Monoclinic MgMnTe2 from first principles

This crystal was built from MgZnTe2 (P3m1; itself made from ZnTe by substitution) by replacing Zn by Mn.

Method
Structure relaxed by PBEsol in the program VASP. Relaxed separately: the machine-learned potential SevenNet-l3i5.

Computing times, on virtual CPUs of a shared server
Method | k-points | One run
PBEsol (VASP) | 6×4×6 | 3.7 min on 8 CPUs
SevenNet-l3i5 | n/a | under 1 s on 1 CPU
One run is the wall time to compute the 8-atom cell from scratch, at fixed geometry with those k-points, plus any analysis of its bands, orbitals and charges, which differs between methods.

The relaxed crystal lies within 0.1 Å of the higher symmetry P3m1. In a test of crystals so near a higher symmetry, about one in twenty had stopped over 1 meV per atom short of its minimum. Spin-orbit coupling is left out of the properties listed below, though the crystal holds Te. The formation energy's elemental references include antiferromagnetic fcc Mn. In PBEsol, the conduction edge lies off the points of symmetry and was only roughly located, which at times puts the electron mass 10% or more off. Bulk MgMnTe2 was computed with one antiparallel order, which can lower its symmetry. At its relaxed geometry under PBEsol, the parallel order ends about 120 meV per magnetic atom higher, and no other order was tried.

Structure
The crystal is monoclinic, Cm (No. 8), with a = 7.664 Å, b = 4.495 Å, c = 7.287 Å, β = 90.6°. Its sites are Mg 2a (0.335, 0, 0.502); Mn 2a (0.665, 0, 0.996); Te 2a (0.669, 0, 0.365), 2a (0.331, 0, 0.887). Mg has 4 Te at 2.76 to 2.80 Å; Mn has 4 Te at 2.68 to 2.71 Å.

Stability
At 0 K, SevenNet-l3i5 finds no imaginary vibration in a supercell of 64 atoms.

Properties
Band gap (eV): PBEsol gives 1.25
Formation energy (eV/atom): PBEsol gives −0.375, SevenNet-l3i5 gives −0.517
Volume per atom (Å³): PBEsol gives 31.38, SevenNet-l3i5 gives 33.54
Bulk modulus (GPa): SevenNet-l3i5 gives 35
Harmonic-mean electron mass (m_e): PBEsol gives 1.579

In PBEsol the gap is indirect; the valence edge is mainly Te p and Mn d; the conduction edge is mainly Mn d. Local-orbital PBE in the program CP2K has no result, as it failed a test of convergence.